Relaxed structures: NiFe

The outermost plane of Fe on both faces of a (101) film of NiFe was replaced by Al, Mn or Ru. The film has 10 atoms in its cell. They relaxed, at the in-plane lattice that an earlier step gave it.

A (101) film of NiFe, about 10 Å thick ({111} on the underlying cubic axes), spin-polarized, relaxed in PBE:
10
Lattice="4.3742 0 0 0 2.5103 0 0 0 21.229" pbc="T T F"
Ni 2.971 0 6.542
Fe 0.789 1.255 6.518
Ni 1.466 0 8.55
Fe 3.658 1.255 8.557
Ni 0.04 0 10.614
Fe 2.227 1.255 10.614
Ni 2.989 0 12.679
Fe 0.797 1.255 12.672
Ni 1.484 0 14.687
Fe 3.666 1.255 14.711

A (101) film of NiFe, about 10 Å thick ({111} on the underlying cubic axes), with Al for the outermost Fe, spin-polarized, relaxed in PBE:
10
Lattice="4.3742 0 0 0 2.5103 0 0 0 21.1728" pbc="T T F"
Al 0.886 1.255 6.375
Ni 3.067 0 6.502
Ni 1.471 0 8.526
Fe 3.652 1.255 8.554
Ni 0.04 0 10.586
Fe 2.227 1.255 10.586
Ni 2.984 0 12.647
Fe 0.803 1.255 12.619
Ni 1.388 0 14.671
Al 3.569 1.255 14.798

A (101) film of NiFe, about 10 Å thick ({111} on the underlying cubic axes), with Mn for the outermost Fe, spin-polarized, relaxed in PBE:
10
Lattice="4.3742 0 0 0 2.5103 0 0 0 21.1728" pbc="T T F"
Mn 1.02 1.255 6.355
Ni 3.203 0 6.513
Ni 1.464 0 8.501
Fe 3.655 1.255 8.557
Ni 0.04 0 10.586
Fe 2.227 1.255 10.586
Fe 0.8 1.255 12.616
Ni 2.99 0 12.672
Ni 1.252 0 14.659
Mn 3.435 1.255 14.818

A (101) film of NiFe, about 10 Å thick ({111} on the underlying cubic axes), with Ru for the outermost Fe, spin-polarized, relaxed in PBE:
10
Lattice="4.3742 0 0 0 2.5103 0 0 0 21.1728" pbc="T T F"
Ru 0.751 1.255 6.417
Ni 2.946 0 6.461
Ni 1.498 0 8.53
Fe 3.687 1.255 8.499
Ni 0.04 0 10.586
Fe 2.227 1.255 10.586
Ni 2.957 0 12.643
Fe 0.768 1.255 12.673
Ni 1.509 0 14.712
Ru 3.704 1.255 14.756
